Relaxed structures: NbWSe4

Biaxial strain was applied to NbWSe4 in the (0001) plane. Positive strain is tensile. The atoms and the rest of the lattice relaxed, so that the only stress is the imposed one.

NbWSe4 (P-6m2), -1.2% biaxial strain in the (0001) plane, relaxed in PBE+D3(BJ):
{"group": "P-6m2", "cell": {"a": 3.308, "c": 12.707}, "sites": [["Nb", "1f", "2/3", "1/3", 0.5], ["Se", "2h", "1/3", "2/3", 0.3643], ["Se", "2i", "2/3", "1/3", 0.1316], ["W", "1c", "1/3", "2/3", 0]]}

NbWSe4 (P-6m2), -2.4% biaxial strain in the (0001) plane, relaxed in PBE+D3(BJ):
{"group": "P-6m2", "cell": {"a": 3.268, "c": 12.767}, "sites": [["Nb", "1f", "2/3", "1/3", 0.5], ["Se", "2h", "1/3", "2/3", 0.3638], ["Se", "2i", "2/3", "1/3", 0.1322], ["W", "1c", "1/3", "2/3", 0]]}

NbWSe4 (P-6m2), -3.6% biaxial strain in the (0001) plane, relaxed in PBE+D3(BJ):
{"group": "P-6m2", "cell": {"a": 3.227, "c": 12.836}, "sites": [["Nb", "1f", "2/3", "1/3", 0.5], ["Se", "2h", "1/3", "2/3", 0.3632], ["Se", "2i", "2/3", "1/3", 0.1328], ["W", "1c", "1/3", "2/3", 0]]}

NbWSe4 (P-6m2), -3.6% biaxial strain in the (0001) plane, other dimensions held, relaxed in PBE+D3(BJ):
{"group": "P-6m2", "cell": {"a": 3.227, "c": 12.657}, "sites": [["Nb", "1f", "2/3", "1/3", 0.5], ["Se", "2h", "1/3", "2/3", 0.3617], ["Se", "2i", "2/3", "1/3", 0.1344], ["W", "1c", "1/3", "2/3", 0]]}
